Relaxed structures: Ir2Ni

A uniaxial stress strained Ir2Ni along [11-20]. Positive strain is tensile. Indices refer to the conventional cell of the ordered crystal (P-3m1). On the cubic axes of the simpler crystal in which Ni and Ir aren't told apart, [11-20] is of the type <110>. The atoms and the rest of the lattice relaxed, so that the only stress is the imposed one.

Ir2Ni (P-3m1), spin-polarized, relaxed in HISS (our DFT code):
{"group": "P-3m1", "cell": {"a": 2.672, "c": 6.483}, "sites": [["Ir", "2d", "1/3", "2/3", 0.3284], ["Ni", "1a", 0, 0, 0]]}

Ir2Ni (P-3m1), -2% uniaxial strain along [11-20], spin-polarized, relaxed in r2SCAN (our DFT code):
{"group": "C2/m", "cell": {"a": 4.671, "b": 2.626, "c": 6.38, "beta": 90.4}, "sites": [["Ir", "4i", 0.1677, 0.5, 0.6757], ["Ni", "2a", 0, 0, 0]]}

Ir2Ni (P-3m1), -2% uniaxial strain along [11-20], spin-polarized, relaxed in PBEsol (our DFT code):
{"group": "C2/m", "cell": {"a": 4.653, "b": 2.616, "c": 6.346, "beta": 90.44}, "sites": [["Ir", "4i", 0.1675, 0.5, 0.6754], ["Ni", "2a", 0, 0, 0]]}

Ir2Ni (P-3m1), -2% uniaxial strain along [11-20], spin-polarized, relaxed in r2SCAN+rVV10 (our DFT code):
{"group": "C2/m", "cell": {"a": 4.658, "b": 2.619, "c": 6.357, "beta": 90.41}, "sites": [["Ir", "4i", 0.1677, 0.5, 0.6758], ["Ni", "2a", 0, 0, 0]]}

Ir2Ni (P-3m1), -2% uniaxial strain along [11-20], spin-polarized, relaxed in HSE06 (our DFT code):
{"group": "C2/m", "cell": {"a": 4.667, "b": 2.626, "c": 6.494, "beta": 90.53}, "sites": [["Ir", "4i", 0.1686, 0.5, 0.6721], ["Ni", "2a", 0, 0, 0]]}

Ir2Ni (P-3m1), -2% uniaxial strain along [11-20], spin-polarized, relaxed in HISS (our DFT code):
{"group": "C2/m", "cell": {"a": 4.653, "b": 2.618, "c": 6.507, "beta": 90.54}, "sites": [["Ir", "4i", 0.1689, 0.5, 0.6716], ["Ni", "2a", 0, 0, 0]]}

Ir2Ni (P-3m1), -1% uniaxial strain along [11-20], spin-polarized, relaxed in r2SCAN (our DFT code):
{"group": "C2/m", "cell": {"a": 4.656, "b": 2.653, "c": 6.368, "beta": 90.2}, "sites": [["Ir", "4i", 0.1672, 0.5, 0.6757], ["Ni", "2a", 0, 0, 0]]}

Ir2Ni (P-3m1), -1% uniaxial strain along [11-20], spin-polarized, relaxed in PBEsol (our DFT code):
{"group": "C2/m", "cell": {"a": 4.638, "b": 2.642, "c": 6.334, "beta": 90.22}, "sites": [["Ir", "4i", 0.1671, 0.5, 0.6754], ["Ni", "2a", 0, 0, 0]]}

Ir2Ni (P-3m1), -1% uniaxial strain along [11-20], spin-polarized, relaxed in r2SCAN+rVV10 (our DFT code):
{"group": "C2/m", "cell": {"a": 4.643, "b": 2.645, "c": 6.345, "beta": 90.21}, "sites": [["Ir", "4i", 0.1672, 0.5, 0.6759], ["Ni", "2a", 0, 0, 0]]}

Ir2Ni (P-3m1), -1% uniaxial strain along [11-20], spin-polarized, relaxed in HSE06 (our DFT code):
{"group": "C2/m", "cell": {"a": 4.655, "b": 2.653, "c": 6.481, "beta": 90.27}, "sites": [["Ir", "4i", 0.1676, 0.5, 0.672], ["Ni", "2a", 0, 0, 0]]}

Ir2Ni (P-3m1), -1% uniaxial strain along [11-20], spin-polarized, relaxed in HISS (our DFT code):
{"group": "C2/m", "cell": {"a": 4.639, "b": 2.645, "c": 6.496, "beta": 90.26}, "sites": [["Ir", "4i", 0.1677, 0.5, 0.6716], ["Ni", "2a", 0, 0, 0]]}

Ir2Ni (P-3m1), +1% uniaxial strain along [11-20], spin-polarized, relaxed in r2SCAN (our DFT code):
{"group": "C2/m", "cell": {"a": 4.627, "b": 2.707, "c": 6.342, "beta": 90.2}, "sites": [["Ir", "4i", 0.1661, 0.5, 0.3241], ["Ni", "2a", 0, 0, 0]]}

Ir2Ni (P-3m1), +1% uniaxial strain along [11-20], spin-polarized, relaxed in PBEsol (our DFT code):
{"group": "C2/m", "cell": {"a": 4.608, "b": 2.696, "c": 6.309, "beta": 90.22}, "sites": [["Ir", "4i", 0.1662, 0.5, 0.3245], ["Ni", "2a", 0, 0, 0]]}

Ir2Ni (P-3m1), +1% uniaxial strain along [11-20], spin-polarized, relaxed in r2SCAN+rVV10 (our DFT code):
{"group": "C2/m", "cell": {"a": 4.614, "b": 2.699, "c": 6.319, "beta": 90.21}, "sites": [["Ir", "4i", 0.1661, 0.5, 0.324], ["Ni", "2a", 0, 0, 0]]}

Ir2Ni (P-3m1), +1% uniaxial strain along [11-20], spin-polarized, relaxed in HSE06 (our DFT code):
{"group": "C2/m", "cell": {"a": 4.629, "b": 2.706, "c": 6.453, "beta": 90.25}, "sites": [["Ir", "4i", 0.1657, 0.5, 0.328], ["Ni", "2a", 0, 0, 0]]}

Ir2Ni (P-3m1), +1% uniaxial strain along [11-20], spin-polarized, relaxed in HISS (our DFT code):
{"group": "C2/m", "cell": {"a": 4.617, "b": 2.698, "c": 6.468, "beta": 90.26}, "sites": [["Ir", "4i", 0.1657, 0.5, 0.3285], ["Ni", "2a", 0, 0, 0]]}

Ir2Ni (P-3m1), +2% uniaxial strain along [11-20], spin-polarized, relaxed in r2SCAN (our DFT code):
{"group": "C2/m", "cell": {"a": 4.613, "b": 2.733, "c": 6.329, "beta": 90.41}, "sites": [["Ir", "4i", 0.1655, 0.5, 0.324], ["Ni", "2a", 0, 0, 0]]}

Ir2Ni (P-3m1), +2% uniaxial strain along [11-20], spin-polarized, relaxed in PBEsol (our DFT code):
{"group": "C2/m", "cell": {"a": 4.593, "b": 2.722, "c": 6.297, "beta": 90.44}, "sites": [["Ir", "4i", 0.1657, 0.5, 0.3245], ["Ni", "2a", 0, 0, 0]]}

Ir2Ni (P-3m1), +2% uniaxial strain along [11-20], spin-polarized, relaxed in r2SCAN+rVV10 (our DFT code):
{"group": "C2/m", "cell": {"a": 4.599, "b": 2.725, "c": 6.306, "beta": 90.42}, "sites": [["Ir", "4i", 0.1655, 0.5, 0.3239], ["Ni", "2a", 0, 0, 0]]}

Ir2Ni (P-3m1), +2% uniaxial strain along [11-20], spin-polarized, relaxed in HSE06 (our DFT code):
{"group": "C2/m", "cell": {"a": 4.616, "b": 2.733, "c": 6.44, "beta": 90.5}, "sites": [["Ir", "4i", 0.1648, 0.5, 0.328], ["Ni", "2a", 0, 0, 0]]}

Ir2Ni (P-3m1), +2% uniaxial strain along [11-20], spin-polarized, relaxed in HISS (our DFT code):
{"group": "C2/m", "cell": {"a": 4.605, "b": 2.725, "c": 6.453, "beta": 90.51}, "sites": [["Ir", "4i", 0.1649, 0.5, 0.3286], ["Ni", "2a", 0, 0, 0]]}

Ir2Ni (P-3m1), +2% uniaxial strain along [11-20], spin-polarized, relaxed in LDA (SIESTA):
{"group": "C2/m", "cell": {"a": 4.565, "b": 2.708, "c": 6.243, "beta": 90.59}, "sites": [["Ir", "4i", 0.1656, 0.5, 0.3233], ["Ni", "2a", 0, 0, 0]]}

Ir2Ni (P-3m1), +2% uniaxial strain along [11-20], other dimensions held, spin-polarized, relaxed in r2SCAN (our DFT code):
{"group": "C2/m", "cell": {"a": 4.642, "b": 2.733, "c": 6.355, "beta": 90.0}, "sites": [["Ir", "4i", 0.1664, 0.5, 0.6757], ["Ni", "2a", 0, 0, 0]]}

Ir2Ni (P-3m1), +2% uniaxial strain along [11-20], other dimensions held, spin-polarized, relaxed in PBEsol (our DFT code):
{"group": "C2/m", "cell": {"a": 4.623, "b": 2.722, "c": 6.322, "beta": 90.0}, "sites": [["Ir", "4i", 0.1667, 0.5, 0.6752], ["Ni", "2a", 0, 0, 0]]}

Ir2Ni (P-3m1), +2% uniaxial strain along [11-20], other dimensions held, spin-polarized, relaxed in r2SCAN+rVV10 (our DFT code):
{"group": "C2/m", "cell": {"a": 4.628, "b": 2.725, "c": 6.333, "beta": 90.0}, "sites": [["Ir", "4i", 0.1664, 0.5, 0.6758], ["Ni", "2a", 0, 0, 0]]}

Ir2Ni (P-3m1), +2% uniaxial strain along [11-20], other dimensions held, spin-polarized, relaxed in HSE06 (our DFT code):
{"group": "C2/m", "cell": {"a": 4.641, "b": 2.733, "c": 6.468, "beta": 90.0}, "sites": [["Ir", "4i", 0.1663, 0.5, 0.6716], ["Ni", "2a", 0, 0, 0]]}

Ir2Ni (P-3m1), +2% uniaxial strain along [11-20], other dimensions held, spin-polarized, relaxed in HISS (our DFT code):
{"group": "C2/m", "cell": {"a": 4.627, "b": 2.725, "c": 6.483, "beta": 90.0}, "sites": [["Ir", "4i", 0.1665, 0.5, 0.6711], ["Ni", "2a", 0, 0, 0]]}
